Crystal record: Sc3CuRu2 (P-3m1)

Sc3CuRu2 was modelled from ScRu (Pm-3m) by replacing 33.3% of the Ru by Cu in an ordered pattern.

How was it computed?
The geometry is from PBE (VASP, 500 eV cutoff) under symmetry constraints. Values from the machine-learned potential PET-MAD-S 1.6 follow a separate relaxation.

Computing times, on virtual CPUs of a shared server
Method | k-points | One run
PBE (VASP) | 9×9×6 | 1.8 min on 1 CPU
r2SCAN (VASP) | 9×9×6 | 3.7 min on 2 CPUs
PET-MAD-S 1.6 | n/a | under 1 s on 1 CPU
One run is the wall time to compute the 6-atom cell from scratch, at fixed geometry with those k-points, plus any analysis of its bands, orbitals and charges, which differs between methods.

The plasma energy is the unscreened one, from the bands' slopes on the Fermi surface, which was sampled on a fine grid of its own, and not on the k-mesh. It is not the plasmon's energy, which is shifted by transitions between bands. Among metals that have been measured, Drude fits to optical data mostly come within 10% of such values for simple and noble metals. They are up to about 40% lower for transition metals and their compounds, and lower still for strongly correlated ones. The mean over directions is a root mean square. The product ρλ of resistivity and mean free path follows from the Fermi surface alone, which was sampled on a fine grid of its own, and not on the k-mesh. It assumes one mean free path λ for all electrons, and gives neither ρ nor λ by itself. The smaller it is, the less resistivity a thin film's or wire's surfaces add. As a guide to real films it is rough: among metals that have been measured, fits to resistivity against thickness match it for some, and are larger for most, at times tenfold. The mean over directions is a harmonic one.

Where are the atoms?
data_Sc3CuRu2
_symmetry_space_group_name_H-M 'P-3m1'
_symmetry_Int_Tables_number 164
_cell_length_a 4.559
_cell_length_b 4.559
_cell_length_c 5.577
_cell_angle_alpha 90
_cell_angle_beta 90
_cell_angle_gamma 120
loop_
_atom_site_label
_atom_site_fract_x
_atom_site_fract_y
_atom_site_fract_z
Sc1 0.3333 0.6667 0.1732
Sc2 0 0 0.5
Cu1 0 0 0
Ru1 0.6667 0.3333 0.3286

What does the calculation predict?
Property | PBE | PET-MAD-S 1.6
Formation energy (eV/atom) | −0.485 | −0.561
Volume per atom (Å³) | 16.73 | 16.38
Drude plasma energy (mean over directions), in eV | 3.56 | n/a
Resistivity times mean free path, ρλ (mean over directions), in 10⁻¹⁶ Ω m² | 18.8 | n/a

It has no band gap in PBE, and the states at the Fermi level are mainly Sc d and Ru d.

What is known of its stability?
At 0 K, PBE finds no imaginary vibration at the zone centre. Its PBE energy of mixing from ScRu and ScCu in the Pm-3m structure is −58 meV/atom.